Relaxed structures: PdSi

Films of PdSi with (010) faces were cut to different thicknesses. Each has the bulk's composition, and bare surfaces. The in-plane lattice was held at the bulk's, and all atoms relaxed.

The (010) surface of PdSi (Pnma), 10.4 Å film, relaxed in PBEsol:
24
Lattice="6.0755 0 0 0 5.5444 0 0 0 21.6282" pbc="T T F"
Si 5.732 1.802 6.606
Si 3.381 4.574 6.606
Pd 1.889 2.722 6.692
Pd 1.149 5.494 6.692
Si 2.6 0.999 8.209
Si 0.438 3.771 8.209
Pd 4.898 0.029 8.265
Pd 4.215 2.802 8.265
Si 5.637 1.792 9.956
Pd 1.877 2.738 9.965
Si 3.477 4.564 9.956
Pd 1.161 5.51 9.965
Pd 4.915 0.034 11.663
Si 2.599 0.98 11.673
Pd 4.198 2.807 11.663
Si 0.439 3.752 11.673
Si 5.637 1.773 13.42
Pd 1.861 2.743 13.363
Si 3.476 4.545 13.42
Pd 1.177 5.515 13.363
Pd 4.926 0.05 14.936
Pd 4.187 2.823 14.936
Si 2.695 0.97 15.022
Si 0.343 3.742 15.022

The (010) surface of PdSi (Pnma), 13.8 Å film, relaxed in PBEsol:
32
Lattice="6.0755 0 0 0 5.5444 0 0 0 25.0795" pbc="T T F"
Si 5.727 1.811 6.612
Si 3.386 4.583 6.612
Pd 1.886 2.73 6.698
Pd 1.152 5.502 6.698
Si 2.6 1.008 8.216
Si 0.437 3.781 8.216
Pd 4.902 0.038 8.274
Pd 4.212 2.81 8.274
Si 5.635 1.798 9.966
Pd 1.882 2.745 9.98
Si 3.478 4.57 9.966
Pd 1.156 5.517 9.98
Pd 4.92 0.039 11.689
Si 2.595 0.979 11.68
Pd 4.193 2.811 11.689
Si 0.443 3.751 11.68
Si 5.632 1.794 13.399
Pd 1.882 2.733 13.39
Si 3.481 4.566 13.399
Pd 1.155 5.506 13.39
Pd 4.92 0.027 15.099
Si 2.597 0.974 15.113
Pd 4.193 2.799 15.099
Si 0.44 3.746 15.113
Pd 1.864 2.734 16.805
Pd 1.174 5.507 16.805
Si 5.638 1.764 16.863
Si 3.475 4.536 16.863
Pd 4.924 0.042 18.381
Pd 4.19 2.815 18.381
Si 2.689 0.961 18.467
Si 0.348 3.734 18.467
